Zn2PCl (I-42d)

This crystal was built from Zn2PBr (I-42d) by replacing Br by Cl.

Method
We optimised the atoms and lattice with plane-wave PBEsol in GPAW, keeping the symmetry. For comparison we relaxed it with the hybrid HSE06 (VASP) and the machine-learned potential SevenNet-0.

Computing times, on virtual CPUs of a shared AMD EPYC server
Method | k-points | One run
PBEsol (GPAW) | 7×7×7 | 5.9 min on 2 CPUs
r2SCAN (GPAW) | 7×7×7 | 9.1 min on 8 CPUs
mBEEF (VASP) | 7×7×7 | not given
PBE0-1/3 (VASP) | 3×3×3 | not given
HSE06 (VASP) | 3×3×3 | not given
SevenNet-0 | n/a | under 1 s on 1 CPU
One run is the wall time to compute the 8-atom cell from scratch, at fixed geometry with those k-points, plus any analysis of its bands, orbitals and charges, which differs between methods. Semilocal runs correct the energies, forces and stresses of PBE0-1/3 (VASP) and HSE06 (VASP) for a coarse k-mesh, and a single run's time leaves them out.

The formation energy's elemental references include orthorhombic P. The HSE06 k-mesh is coarse, which can put its gap about 0.05 eV off.

Properties
Property | Method and value
Band gap (eV) | PBEsol gives 1.81, HSE06 gives 2.86
Formation energy (eV/atom) | PBEsol gives −0.511, HSE06 gives −0.626, SevenNet-0 gives −0.522
Volume per atom (Å³) | PBEsol gives 21.34, HSE06 gives 22.52, SevenNet-0 gives 22.63
Bulk modulus (GPa) | PBEsol gives 50
Harmonic-mean electron mass (m_e) | PBEsol gives 0.181, HSE06 gives 0.212
Harmonic-mean hole mass (m_e) | PBEsol gives 0.83, HSE06 gives 0.92

In PBEsol the gap is indirect; the conduction edge is mainly Zn s and P s. PBE0-1/3 typically makes a semiconductor's gap 1.1 eV too wide. The hybrid PBE0-1/3 in the program VASP disagrees on the band gap, giving 4.10 eV.

Stability
At 0 K, PBEsol finds no imaginary vibration at the zone centre, though SevenNet-0 finds it unstable, with imaginary vibration at the zone centre (down to 32i cm⁻¹).

Structure
The crystal is tetragonal (I-42d). Its primitive cell in extended XYZ format, in Å:
8
Lattice="-2.7387 2.7387 5.6892 2.7387 -2.7387 5.6892 2.7387 2.7387 -5.6892" pbc="T T T"
P 0 2.739 2.845
P 0 0 0
Zn 1.369 1.632 4.267
Zn 1.632 -1.369 7.111
Zn 1.369 1.107 -1.422
Zn 1.107 4.108 1.422
Cl 2.739 0 2.845
Cl 0 0 5.689

Zn has 2 Cl at 2.56 and 2 P at 2.26 Å.